Relaxed structures: NbW2Mo5

In NbW2Mo5, every W atom was replaced by Ti, Ru or Ta. Each began in the structure of NbW2Mo5, and the atoms and the lattice relaxed within its symmetry.

NbW2Mo5 (I4/mmm), relaxed in r2SCAN+SOC:
{"group": "I4/mmm", "cell": {"a": 6.344, "c": 6.34}, "sites": [["Mo", "2b", 0, 0, 0.5], ["Mo", "8f", 0.25, 0.25, 0.25], ["Nb", "2a", 0, 0, 0], ["W", "4c", 0, 0.5, 0]]}

NbRu2Mo5 (I4/mmm), unstable to distortion according to a learned potential, relaxed in PBEsol:
{"group": "I4/mmm", "cell": {"a": 6.246, "c": 6.199}, "sites": [["Mo", "2b", 0, 0, 0.5], ["Mo", "8f", 0.25, 0.25, 0.25], ["Nb", "2a", 0, 0, 0], ["Ru", "4c", 0, 0.5, 0]]}

NbRu2Mo5 (I4/mmm), unstable to distortion according to a learned potential, relaxed in r2SCAN+SOC:
{"group": "I4/mmm", "cell": {"a": 6.285, "c": 6.242}, "sites": [["Mo", "2b", 0, 0, 0.5], ["Mo", "8f", 0.25, 0.25, 0.25], ["Nb", "2a", 0, 0, 0], ["Ru", "4c", 0, 0.5, 0]]}

NbTa2Mo5 (I4/mmm), relaxed in r2SCAN:
{"group": "I4/mmm", "cell": {"a": 6.403, "c": 6.403}, "sites": [["Mo", "2b", 0, 0, 0.5], ["Mo", "8f", 0.25, 0.25, 0.25], ["Nb", "2a", 0, 0, 0], ["Ta", "4c", 0, 0.5, 0]]}

NbTa2Mo5 (I4/mmm), relaxed in PBEsol:
{"group": "I4/mmm", "cell": {"a": 6.36, "c": 6.362}, "sites": [["Mo", "2b", 0, 0, 0.5], ["Mo", "8f", 0.25, 0.25, 0.25], ["Nb", "2a", 0, 0, 0], ["Ta", "4c", 0, 0.5, 0]]}

NbTa2Mo5 (I4/mmm), relaxed in r2SCAN+SOC:
{"group": "I4/mmm", "cell": {"a": 6.402, "c": 6.406}, "sites": [["Mo", "2b", 0, 0, 0.5], ["Mo", "8f", 0.25, 0.25, 0.25], ["Nb", "2a", 0, 0, 0], ["Ta", "4c", 0, 0.5, 0]]}

NbTi2Mo5 (I4/mmm), held on the lattice of NbW2Mo5, relaxed in r2SCAN:
{"group": "I4/mmm", "cell": {"a": 6.343, "c": 6.341}, "sites": [["Mo", "2b", 0, 0, 0.5], ["Mo", "8f", 0.25, 0.25, 0.25], ["Nb", "2a", 0, 0, 0], ["Ti", "4c", 0, 0.5, 0]]}

NbTi2Mo5 (I4/mmm), held on the lattice of NbW2Mo5, relaxed in PBEsol:
{"group": "I4/mmm", "cell": {"a": 6.302, "c": 6.299}, "sites": [["Mo", "2b", 0, 0, 0.5], ["Mo", "8f", 0.25, 0.25, 0.25], ["Nb", "2a", 0, 0, 0], ["Ti", "4c", 0, 0.5, 0]]}

NbTi2Mo5 (I4/mmm), held on the lattice of NbW2Mo5, relaxed in r2SCAN+SOC:
{"group": "I4/mmm", "cell": {"a": 6.344, "c": 6.34}, "sites": [["Mo", "2b", 0, 0, 0.5], ["Mo", "8f", 0.25, 0.25, 0.25], ["Nb", "2a", 0, 0, 0], ["Ti", "4c", 0, 0.5, 0]]}
